Ni4CuAgAl6 (C2/m)

This crystal was derived from Ti2AgAl3 (Cmmm; itself made from TiAl2 by substitution) by replacing 50% of the Ag by Cu in an ordered pattern, then replacing Ti by Ni.

Method
We optimised the atoms and lattice with plane-wave r2SCAN, keeping the symmetry. For comparison we relaxed it with PBEsol and the machine-learned potential MACE-MPA-0.

Computing times, on virtual CPUs of a shared AMD EPYC server
Method | k-points | One run
r2SCAN | 6×6×6 | 83 s on 1 CPU
PBEsol | 6×6×6 | 64 s on 1 CPU
r2SCAN+rVV10 | 6×6×6 | 76 s on 1 CPU
MACE-MPA-0 | n/a | under 1 s on 1 CPU
One run is the wall time to compute the 12-atom cell from scratch, at fixed geometry with those k-points, plus any analysis of its bands, orbitals and charges, which differs between methods.

The cell's proportions changed by 40% as it relaxed. The properties listed below are for a state with no moment on Ni. The density of states is a broadened average over interpolated bands, and can be 20% or more from the value at the Fermi level itself.

Structure
{"space_group": "C2/m (No. 12)", "abc_angstrom": [8.306, 5.868, 6.553], "angles": [90, 108.37, 90], "sites": [["Al", "4e", 0.25, 0.25, 0], ["Al", "8j", 0.0879, 0.2424, 0.3512], ["Ni", "4i", 0.1696, 0, 0.6748], ["Ni", "4i", 0.3343, 0, 0.3336], ["Cu", "2a", 0, 0, 0], ["Ag", "2b", 0, 0.5, 0]]}

Stability
At 0 K, r2SCAN finds no imaginary vibration at the zone centre.

Properties
Formation energy (eV/atom): r2SCAN gives −0.463, PBEsol gives −0.473, MACE-MPA-0 gives −0.434
Volume per atom (Å³): r2SCAN gives 12.63, PBEsol gives 12.59, MACE-MPA-0 gives 12.89
Bulk modulus (GPa): PBEsol gives 155, MACE-MPA-0 gives 145
Density of states within 0.4 eV of E_F (states/eV per atom): r2SCAN gives 0.28, PBEsol gives 0.29
Shear modulus (GPa): PBEsol gives 63, MACE-MPA-0 gives 40
Debye temperature from elasticity (K): PBEsol gives 456, MACE-MPA-0 gives 368

It has no band gap in r2SCAN, and the states at the Fermi level are mainly Ni d and Al p.